Tetragonal ZnYSn2 from first principles

This crystal was built from MgYSn2 (P4/mmm) by replacing Mg by Zn.

Our DFT code relaxed the cell in r2SCAN, with our DFT code's soft PAW datasets, plane waves to 500 eV, Gaussian smearing of 0.1 eV. A copy was also relaxed with the hybrid HSE06 (our DFT code).

Computing times, on virtual CPUs of a shared AMD EPYC server
Method | k-points | One run
r2SCAN (our DFT code) | 8×8×9 | 37 s on 1 CPU
r2SCAN (VASP) | 8×8×9 | not given
r2SCAN+SOC (our DFT code) | 8×8×9 | 64 s on 1 CPU
r2SCAN-L (VASP) | 8×8×9 | not given
HSE06 (our DFT code) | 7×7×7 | 44 s on 2 CPUs
HSEsol (our DFT code) | 7×7×7 | 56 s on 2 CPUs
One run is the wall time to compute the 4-atom cell from scratch, at fixed geometry with those k-points, plus any analysis of its bands, orbitals and charges, which differs between methods.

A machine-learned potential finds that this structure, once disturbed, distorts and gains at least 16 meV per atom. The plasma energy is the unscreened one, from the bands' slopes on the Fermi surface, which was sampled on a fine grid of its own, and not on the k-mesh. It is not the plasmon's energy, which is shifted by transitions between bands. Among metals that have been measured, Drude fits to optical data mostly come within 10% of such values for simple and noble metals. They are up to about 40% lower for transition metals and their compounds, and lower still for strongly correlated ones. The mean over directions is a root mean square. The product ρλ of resistivity and mean free path follows from the Fermi surface alone, which was sampled on a fine grid of its own, and not on the k-mesh. It assumes one mean free path λ for all electrons, and gives neither ρ nor λ by itself. The smaller it is, the less resistivity a thin film's or wire's surfaces add. As a guide to real films it is rough: among metals that have been measured, fits to resistivity against thickness match it for some, and are larger for most, at times tenfold. The mean over directions is a harmonic one. HSE06 tends to make a metal's bands too wide and its moments too large, so a GGA is often nearer to measurement.

The crystal is tetragonal (P4/mmm). Its primitive cell in JSON:
{"lattice_angstrom": [[4.6099, 0.0, 0.0], [0.0, 4.6099, 0.0], [0.0, 0.0, 4.3703]], "species": ["Zn", "Y", "Sn", "Sn"], "fractional": [[0.5, 0.5, 0.0], [0.0, 0.0, 0.0], [0.0, 0.5, 0.5], [0.5, 0.0, 0.5]]}

Property | r2SCAN | HSE06
Formation energy (eV/atom) | −0.416 | −0.447
Volume per atom (Å³) | 23.22 | 23.21
Drude plasma energy (mean over directions), in eV | 7.12 | n/a
Resistivity times mean free path, ρλ (mean over directions), in 10⁻¹⁶ Ω m² | 10.3 | n/a

It has no band gap in r2SCAN, and the states at the Fermi level are mainly Sn p and Y d. It has none in HSE06 or HSEsol either.

At 0 K, PBEsol in our DFT code finds no imaginary vibration at the zone centre, though the machine-learned potential MACE-MPA-0 finds it unstable, with imaginary vibration in a supercell of 64 atoms (down to 31i cm⁻¹).